SnNbGe2 (Pmn21)

This crystal was built from SnSiGe2 (Pmn21; itself made from SiGe by substitution) by replacing Si by Nb.

Structure relaxed by r2SCAN in the program VASP. Relaxed separately: PBEsol (GPAW) and the machine-learned potential PET-MAD-S 1.6.

Computing times, on virtual CPUs of a shared server
Method | k-points | One run
r2SCAN (VASP) | 9×5×7 | not given
r2SCAN (GPAW) | 9×5×7 | 1.9 min on 8 CPUs
PBEsol (GPAW) | 9×5×7 | 3.2 min on 2 CPUs
PET-MAD-S 1.6 | n/a | under 1 s on 1 CPU
One run is the wall time to compute the 8-atom cell from scratch, at fixed geometry with those k-points, plus any analysis of its bands, orbitals and charges, which differs between methods.

An atom moved by 1.6 Å as the cell relaxed, so its bonds may not be those that it was built with. The cell's proportions changed by 42% as it relaxed. The density of states is a broadened average over interpolated bands, and can be 20% or more from the value at the Fermi level itself.

Method | Formation energy (eV/atom) | Volume per atom (Å³) | Bulk modulus (GPa) | Density of states at E_F (states/eV per atom)
r2SCAN | 0.022 | 20.98 | n/a | 0.42
PBEsol | −0.068 | 20.32 | n/a | 0.49
PET-MAD-S 1.6 | 0.016 | 20.76 | 76 | n/a

It has no band gap in r2SCAN.

At 0 K, PET-MAD-S 1.6 finds no imaginary vibration in a supercell of 64 atoms. In r2SCAN it is unstable against its elements.

The crystal is orthorhombic (Pmn21). Its primitive cell in JSON:
{"lattice_angstrom": [[3.5924, 0.0, 0.0], [0.0, 9.6688, 0.0], [0.0, 0.0, 4.833]], "species": ["Nb", "Nb", "Ge", "Ge", "Ge", "Ge", "Sn", "Sn"], "fractional": [[0.0, 0.9738, 0.1703], [0.5, 0.0262, 0.6703], [0.0, 0.2181, 0.8321], [0.5, 0.1845, 0.2135], [0.0, 0.8155, 0.7135], [0.5, 0.7819, 0.3321], [0.0, 0.5101, 0.7841], [0.5, 0.4899, 0.2841]]}